Relaxed structures: Zn2Cd2SSe2Te

In Zn2Cd2SSe2Te, every Zn atom was replaced by Mg, Hg or Pb. Each began in the structure of Zn2Cd2SSe2Te, and the atoms and the lattice relaxed within its symmetry.

Mg2Cd2SSe2Te (Amm2), relaxed in HSE06 (VASP):
{"group": "Amm2", "cell": {"a": 4.303, "b": 8.634, "c": 12.176}, "sites": [["Cd", "4e", 0.5, 0.2354, 0.7486], ["Mg", "2a", 0, 0, 0.5148], ["Mg", "2a", 0, 0, 0.9902], ["S", "2b", 0.5, 0, 0.8802], ["Se", "4d", 0, 0.2454, 0.1195], ["Te", "2b", 0.5, 0, 0.3788]]}

Cd2Hg2SSe2Te (Amm2), relaxed in HSE06 (VASP):
{"group": "Amm2", "cell": {"a": 4.424, "b": 8.775, "c": 12.288}, "sites": [["Cd", "4e", 0.5, 0.2327, 0.7485], ["Hg", "2a", 0, 0, 0.5051], ["Hg", "2a", 0, 0, 0.9967], ["S", "2b", 0.5, 0, 0.8762], ["Se", "4d", 0, 0.2484, 0.1267], ["Te", "2b", 0.5, 0, 0.3717]]}

Cd2Pb2SSe2Te (Amm2), unstable to distortion according to a learned potential, relaxed in HSE06 (VASP):
{"group": "Amm2", "cell": {"a": 4.504, "b": 9.312, "c": 13.217}, "sites": [["Cd", "4e", 0.5, 0.2396, 0.7486], ["Pb", "2a", 0, 0, 0.5231], ["Pb", "2a", 0, 0, 0.986], ["S", "2b", 0.5, 0, 0.8487], ["Se", "4d", 0, 0.2295, 0.1399], ["Te", "2b", 0.5, 0, 0.3652]]}
